Relaxed structures: MnSn2

Biaxial strain was applied to MnSn2 in the (100) plane. Positive strain is tensile. The atoms and the rest of the lattice relaxed, so that the only stress is the imposed one.

MnSn2 (I4/mcm), -0.75% biaxial strain in the (100) plane, spin-polarized, relaxed in PBEsol (VASP):
{"group": "Ibam", "cell": {"a": 6.447, "b": 6.519, "c": 5.28}, "sites": [["Mn", "4a", 0, 0, 0.25], ["Sn", "8j", 0.1638, 0.3357, 0]]}

MnSn2 (I4/mcm), -1.5% biaxial strain in the (100) plane, spin-polarized, relaxed in PBEsol (VASP):
{"group": "Ibam", "cell": {"a": 6.399, "b": 6.543, "c": 5.24}, "sites": [["Mn", "4a", 0, 0, 0.25], ["Sn", "8j", 0.1633, 0.3357, 0]]}

MnSn2 (I4/mcm), -2.25% biaxial strain in the (100) plane, spin-polarized, relaxed in PBEsol (VASP):
{"group": "Ibam", "cell": {"a": 6.35, "b": 6.569, "c": 5.2}, "sites": [["Mn", "4a", 0, 0, 0.25], ["Sn", "8j", 0.1627, 0.3357, 0]]}

MnSn2 (I4/mcm), -2.25% biaxial strain in the (100) plane, other dimensions held, spin-polarized, relaxed in PBEsol (VASP):
{"group": "Ibam", "cell": {"a": 6.35, "b": 6.496, "c": 5.2}, "sites": [["Mn", "4a", 0, 0, 0.25], ["Sn", "8j", 0.163, 0.336, 0]]}
